Relaxed structures: BiNbO4

Shear strain was applied to BiNbO4 between [100] and [010]. The strain is the decrease of the right angle between them, in hundredths of a radian. Indices refer to the conventional cell of the ordered crystal (Pnna). Only the atoms relaxed in the strained cells.

BiNbO4 (Pnna), +1.5% shear strain between [100] and [010], relaxed in PBEsol:
{"group": "P2/c", "cell": {"a": 11.66, "b": 4.992, "c": 5.694, "beta": 90.86}, "sites": [["Bi", "2e", 0, 0.2775, 0.75], ["Bi", "2f", 0.5, 0.2233, 0.75], ["Nb", "4g", 0.2508, 0.249, 0.1493], ["O", "4g", 0.0993, 0.4151, 0.0824], ["O", "4g", 0.1941, 0.0133, 0.849], ["O", "4g", 0.3078, 0.4979, 0.364], ["O", "4g", 0.4016, 0.0858, 0.0795]]}

BiNbO4 (Pnna), +3% shear strain between [100] and [010], relaxed in PBEsol:
{"group": "P2/c", "cell": {"a": 11.66, "b": 4.992, "c": 5.694, "beta": 91.72}, "sites": [["Bi", "2e", 0, 0.278, 0.75], ["Bi", "2f", 0.5, 0.2236, 0.75], ["Nb", "4g", 0.2515, 0.248, 0.1501], ["O", "4g", 0.0997, 0.4148, 0.0842], ["O", "4g", 0.1951, 0.0208, 0.8423], ["O", "4g", 0.3086, 0.4899, 0.3721], ["O", "4g", 0.4021, 0.087, 0.0785]]}

BiNbO4 (Pnna), +4.5% shear strain between [100] and [010], relaxed in PBEsol:
{"group": "P2/c", "cell": {"a": 11.662, "b": 4.992, "c": 5.695, "beta": 92.58}, "sites": [["Bi", "2e", 0, 0.2785, 0.75], ["Bi", "2f", 0.5, 0.2238, 0.75], ["Nb", "4g", 0.2523, 0.247, 0.1514], ["O", "4g", 0.1001, 0.4143, 0.0861], ["O", "4g", 0.1962, 0.0274, 0.8365], ["O", "4g", 0.3093, 0.4822, 0.3803], ["O", "4g", 0.4027, 0.0888, 0.0778]]}
